Relaxed structures: ScHfAu4

Films of ScHfAu4 with (110) faces were cut to different thicknesses. Each has the bulk's composition, and bare surfaces. The in-plane lattice was held at the bulk's, and all atoms relaxed.

ScHfAu4 (P4/mmm), relaxed in PBEsol:
{"group": "P4/mmm", "cell": {"a": 3.522, "c": 8.653}, "sites": [["Au", "2g", 0, 0, 0.3343], ["Au", "2h", 0.5, 0.5, 0.1654], ["Hf", "1d", 0.5, 0.5, 0.5], ["Sc", "1a", 0, 0, 0]]}

ScHfAu4 (P4/mmm), relaxed in r2SCAN+D3(BJ):
{"group": "P4/mmm", "cell": {"a": 3.528, "c": 8.677}, "sites": [["Au", "2g", 0, 0, 0.3346], ["Au", "2h", 0.5, 0.5, 0.1649], ["Hf", "1d", 0.5, 0.5, 0.5], ["Sc", "1a", 0, 0, 0]]}

The (110) surface of ScHfAu4 (P4/mmm), 5.0 Å film, relaxed in r2SCAN:
12
Lattice="8.7128 0 0 0 5.0202 0 0 0 15.4864" pbc="T T F"
Au 1.428 0 6.403
Au 7.285 0 6.403
Au 2.921 2.51 6.483
Au 5.791 2.51 6.483
Hf 4.356 0 6.625
Sc 0 2.51 6.567
Sc 0 0 8.919
Hf 4.356 2.51 8.861
Au 2.921 0 9.003
Au 5.791 0 9.003
Au 1.428 2.51 9.084
Au 7.285 2.51 9.084

The (110) surface of ScHfAu4 (P4/mmm), 5.0 Å film, relaxed in PBEsol:
12
Lattice="8.6518 0 0 0 4.9804 0 0 0 15.4864" pbc="T T F"
Au 1.416 0 6.445
Au 7.236 0 6.445
Au 2.902 2.49 6.5
Au 5.749 2.49 6.5
Hf 4.326 0 6.621
Sc 0 2.49 6.56
Sc 0 0 8.926
Hf 4.326 2.49 8.866
Au 2.902 0 8.987
Au 5.749 0 8.987
Au 1.416 2.49 9.041
Au 7.236 2.49 9.041

The (110) surface of ScHfAu4 (P4/mmm), 5.0 Å film, relaxed in r2SCAN+D3(BJ):
12
Lattice="8.6763 0 0 0 4.9902 0 0 0 15.4864" pbc="T T F"
Au 1.422 0 6.4
Au 7.254 0 6.4
Au 2.908 2.495 6.481
Au 5.769 2.495 6.481
Hf 4.338 0 6.62
Sc 0 2.495 6.562
Sc 0 0 8.924
Hf 4.338 2.495 8.867
Au 2.908 0 9.006
Au 5.769 0 9.006
Au 1.422 2.495 9.086
Au 7.254 2.495 9.086

The (110) surface of ScHfAu4 (P4/mmm), 7.5 Å film, relaxed in r2SCAN:
18
Lattice="8.7128 0 0 0 5.0202 0 0 0 17.9728" pbc="T T F"
Sc 0 2.51 6.441
Au 1.437 0 6.46
Hf 4.356 0 6.547
Au 7.276 0 6.46
Au 2.931 2.51 6.517
Au 5.781 2.51 6.517
Sc 0 0 8.986
Au 2.929 0 8.986
Au 5.784 0 8.986
Au 1.395 2.51 8.986
Hf 4.356 2.51 8.986
Au 7.318 2.51 8.986
Hf 4.356 0 11.426
Au 1.437 0 11.513
Au 7.276 0 11.513
Sc 0 2.51 11.532
Au 2.931 2.51 11.456
Au 5.781 2.51 11.456

The (110) surface of ScHfAu4 (P4/mmm), 7.5 Å film, relaxed in PBEsol:
18
Lattice="8.6518 0 0 0 4.9804 0 0 0 17.9728" pbc="T T F"
Au 1.426 0 6.504
Au 7.226 0 6.504
Sc 0 2.49 6.457
Au 2.908 2.49 6.542
Au 5.744 2.49 6.542
Hf 4.326 0 6.551
Sc 0 0 8.986
Au 2.91 0 8.986
Au 5.742 0 8.986
Au 1.387 2.49 8.986
Hf 4.326 2.49 8.986
Au 7.265 2.49 8.986
Hf 4.326 0 11.422
Au 2.908 2.49 11.43
Au 5.744 2.49 11.43
Au 1.426 0 11.469
Au 7.226 0 11.469
Sc 0 2.49 11.515

The (110) surface of ScHfAu4 (P4/mmm), 7.5 Å film, relaxed in r2SCAN+D3(BJ):
18
Lattice="8.6763 0 0 0 4.9902 0 0 0 17.9728" pbc="T T F"
Sc 0 2.495 6.44
Au 1.43 0 6.467
Hf 4.338 0 6.54
Au 7.246 0 6.467
Au 2.917 2.495 6.52
Au 5.76 2.495 6.52
Sc 0 0 8.986
Au 2.917 0 8.986
Au 5.76 0 8.986
Au 1.39 2.495 8.986
Hf 4.338 2.495 8.986
Au 7.287 2.495 8.986
Hf 4.338 0 11.433
Au 1.43 0 11.506
Au 7.246 0 11.506
Sc 0 2.495 11.533
Au 2.917 2.495 11.453
Au 5.76 2.495 11.453

The (110) surface of ScHfAu4 (P4/mmm), 9.9 Å film, relaxed in r2SCAN:
24
Lattice="8.7128 0 0 0 5.0202 0 0 0 20.4592" pbc="T T F"
Au 1.441 0 6.413
Au 7.272 0 6.413
Sc 0 2.51 6.425
Hf 4.356 0 6.541
Au 2.927 2.51 6.498
Au 5.786 2.51 6.498
Sc 0 0 8.913
Hf 4.356 2.51 8.919
Au 2.924 0 8.994
Au 5.789 0 8.994
Au 1.411 2.51 9.001
Au 7.302 2.51 9.001
Au 1.411 0 11.459
Hf 4.356 0 11.54
Au 7.302 0 11.459
Sc 0 2.51 11.547
Au 2.924 2.51 11.465
Au 5.789 2.51 11.465
Hf 4.356 2.51 13.918
Sc 0 0 14.034
Au 2.927 0 13.961
Au 5.786 0 13.961
Au 1.441 2.51 14.046
Au 7.272 2.51 14.046

The (110) surface of ScHfAu4 (P4/mmm), 9.9 Å film, relaxed in PBEsol:
24
Lattice="8.6518 0 0 0 4.9804 0 0 0 20.4592" pbc="T T F"
Au 1.431 0 6.474
Au 7.221 0 6.474
Sc 0 2.49 6.455
Au 2.905 2.49 6.533
Au 5.747 2.49 6.533
Hf 4.326 0 6.555
Sc 0 0 8.934
Hf 4.326 2.49 8.937
Au 2.9 0 9.005
Au 5.752 0 9.005
Au 1.405 2.49 9.007
Au 7.247 2.49 9.007
Au 1.405 0 11.452
Hf 4.326 0 11.523
Au 7.247 0 11.452
Sc 0 2.49 11.525
Au 2.9 2.49 11.454
Au 5.752 2.49 11.454
Au 2.905 0 13.927
Au 5.747 0 13.927
Hf 4.326 2.49 13.904
Sc 0 0 14.004
Au 1.431 2.49 13.985
Au 7.221 2.49 13.985

The (110) surface of ScHfAu4 (P4/mmm), 9.9 Å film, relaxed in r2SCAN+D3(BJ):
24
Lattice="8.6763 0 0 0 4.9902 0 0 0 20.4592" pbc="T T F"
Au 1.434 0 6.428
Au 7.242 0 6.428
Sc 0 2.495 6.432
Hf 4.338 0 6.54
Au 2.912 2.495 6.51
Au 5.764 2.495 6.51
Sc 0 0 8.919
Hf 4.338 2.495 8.927
Au 2.91 0 8.998
Au 5.766 0 8.998
Au 1.405 2.495 9.008
Au 7.272 2.495 9.008
Au 1.405 0 11.452
Hf 4.338 0 11.532
Au 7.272 0 11.452
Sc 0 2.495 11.541
Au 2.91 2.495 11.462
Au 5.766 2.495 11.462
Au 2.912 0 13.949
Au 5.764 0 13.949
Hf 4.338 2.495 13.919
Sc 0 0 14.027
Au 1.434 2.495 14.031
Au 7.242 2.495 14.031
